Relaxed structures: InAl2P2Sb

In InAl2P2Sb, every P atom was replaced by N or As. Each began in the structure of InAl2P2Sb, and the atoms and the lattice relaxed within its symmetry.

InAl2P2Sb (I-4m2), relaxed in RPBE (GPAW):
{"group": "I-4m2", "cell": {"a": 4.189, "c": 17.852}, "sites": [["Al", "4e", 0, 0, 0.1584], ["In", "2b", 0, 0, 0.5], ["P", "4f", 0, 0.5, 0.5864], ["Sb", "2c", 0, 0.5, 0.25]]}

InAl2P2Sb (I-4m2), relaxed in rSCAN (GPAW):
{"group": "I-4m2", "cell": {"a": 4.123, "c": 17.557}, "sites": [["Al", "4e", 0, 0, 0.1582], ["In", "2b", 0, 0, 0.5], ["P", "4f", 0, 0.5, 0.5861], ["Sb", "2c", 0, 0.5, 0.25]]}

InAl2P2Sb (I-4m2), relaxed in PBE (CP2K):
{"group": "I-4m2", "cell": {"a": 4.166, "c": 17.75}, "sites": [["Al", "4e", 0, 0, 0.1583], ["In", "2b", 0, 0, 0.5], ["P", "4f", 0, 0.5, 0.5866], ["Sb", "2c", 0, 0.5, 0.25]]}

InAl2N2Sb (I-4m2), relaxed in PBE (CP2K):
{"group": "I-4m2", "cell": {"a": 3.475, "c": 17.47}, "sites": [["Al", "4e", 0, 0, 0.1287], ["In", "2b", 0, 0, 0.5], ["N", "4f", 0, 0.5, 0.5806], ["Sb", "2c", 0, 0.5, 0.25]]}

InAl2As2Sb (I-4m2), relaxed in RPBE (GPAW):
{"group": "I-4m2", "cell": {"a": 4.304, "c": 18.311}, "sites": [["Al", "4e", 0, 0, 0.1625], ["As", "4f", 0, 0.5, 0.5881], ["In", "2b", 0, 0, 0.5], ["Sb", "2c", 0, 0.5, 0.25]]}

InAl2As2Sb (I-4m2), relaxed in rSCAN (GPAW):
{"group": "I-4m2", "cell": {"a": 4.224, "c": 17.964}, "sites": [["Al", "4e", 0, 0, 0.162], ["As", "4f", 0, 0.5, 0.5877], ["In", "2b", 0, 0, 0.5], ["Sb", "2c", 0, 0.5, 0.25]]}

InAl2As2Sb (I-4m2), held on the lattice of InAl2P2Sb, relaxed in PBEsol (VASP):
{"group": "I-4m2", "cell": {"a": 4.12, "c": 17.535}, "sites": [["Al", "4e", 0, 0, 0.1614], ["As", "4f", 0, 0.5, 0.5877], ["In", "2b", 0, 0, 0.5], ["Sb", "2c", 0, 0.5, 0.25]]}

InAl2As2Sb (I-4m2), held on the lattice of InAl2P2Sb, relaxed in PBE (CP2K):
{"group": "I-4m2", "cell": {"a": 4.166, "c": 17.751}, "sites": [["Al", "4e", 0, 0, 0.162], ["As", "4f", 0, 0.5, 0.5885], ["In", "2b", 0, 0, 0.5], ["Sb", "2c", 0, 0.5, 0.25]]}
